Relaxed structures: PdGa5

In PdGa5, one Pd atom in 4 was replaced by Ni or In. All runs used one cell of 24 atoms, in which the atoms and the lattice relaxed.

Ni substituting for Pd in PdGa5 (I4/mcm), 1 in 4, relaxed in PBEsol (GPAW):
{"group": "P422", "cell": {"a": 6.362, "c": 9.878}, "sites": [["Ga", "2g", 0, 0, 0.2555], ["Ga", "2h", 0.5, 0.5, 0.2508], ["Ga", "8p", 0.1434, 0.3461, 0.608], ["Ga", "8p", 0.1452, 0.3527, 0.8882], ["Ni", "1b", 0, 0, 0.5], ["Pd", "1a", 0, 0, 0], ["Pd", "1c", 0.5, 0.5, 0], ["Pd", "1d", 0.5, 0.5, 0.5]]}

In substituting for Pd in PdGa5 (I4/mcm), 1 in 4, relaxed in r2SCAN (GPAW):
{"group": "P422", "cell": {"a": 6.501, "c": 10.176}, "sites": [["Ga", "2g", 0, 0, 0.2408], ["Ga", "2h", 0.5, 0.5, 0.2451], ["Ga", "8p", 0.1472, 0.3559, 0.8939], ["Ga", "8p", 0.1554, 0.3722, 0.6202], ["In", "1b", 0, 0, 0.5], ["Pd", "1a", 0, 0, 0], ["Pd", "1c", 0.5, 0.5, 0], ["Pd", "1d", 0.5, 0.5, 0.5]]}
